Relaxed structures: MgZn5O6

In MgZn5O6, every Mg atom was replaced by Cu or Cd. Each began in the structure of MgZn5O6, and the atoms and the lattice relaxed within its symmetry.

CuZn5O6 (P3m1), spin-polarized, relaxed in PBEsol:
{"group": "P3m1", "cell": {"a": 3.218, "c": 15.624}, "sites": [["Cu", "1a", 0, 0, 0.8317], ["O", "1a", 0, 0, 0.2929], ["O", "1a", 0, 0, 0.6274], ["O", "1a", 0, 0, 0.9597], ["O", "1c", "2/3", "1/3", 0.1259], ["O", "1c", "2/3", "1/3", 0.4602], ["O", "1c", "2/3", "1/3", 0.7955], ["Zn", "1a", 0, 0, 0.1661], ["Zn", "1a", 0, 0, 0.5006], ["Zn", "1c", "2/3", "1/3", 0.3333], ["Zn", "1c", "2/3", "1/3", 0.6685], ["Zn", "1c", "2/3", "1/3", 0.9988]]}

CdZn5O6 (P3m1), relaxed in PBEsol:
{"group": "P3m1", "cell": {"a": 3.269, "c": 16.097}, "sites": [["Cd", "1a", 0, 0, 0.8379], ["O", "1a", 0, 0, 0.2955], ["O", "1a", 0, 0, 0.6167], ["O", "1a", 0, 0, 0.9745], ["O", "1c", "2/3", "1/3", 0.135], ["O", "1c", "2/3", "1/3", 0.4561], ["O", "1c", "2/3", "1/3", 0.7757], ["Zn", "1a", 0, 0, 0.1732], ["Zn", "1a", 0, 0, 0.4945], ["Zn", "1c", "2/3", "1/3", 0.0127], ["Zn", "1c", "2/3", "1/3", 0.3339], ["Zn", "1c", "2/3", "1/3", 0.655]]}

CdZn5O6 (P3m1), held on the lattice of MgZn5O6, relaxed in PBEsol:
{"group": "P3m1", "cell": {"a": 3.241, "c": 15.565}, "sites": [["Cd", "1a", 0, 0, 0.8378], ["O", "1a", 0, 0, 0.2968], ["O", "1a", 0, 0, 0.6174], ["O", "1a", 0, 0, 0.9766], ["O", "1c", "2/3", "1/3", 0.1366], ["O", "1c", "2/3", "1/3", 0.4571], ["O", "1c", "2/3", "1/3", 0.7759], ["Zn", "1a", 0, 0, 0.1722], ["Zn", "1a", 0, 0, 0.4929], ["Zn", "1c", "2/3", "1/3", 0.0119], ["Zn", "1c", "2/3", "1/3", 0.3325], ["Zn", "1c", "2/3", "1/3", 0.653]]}
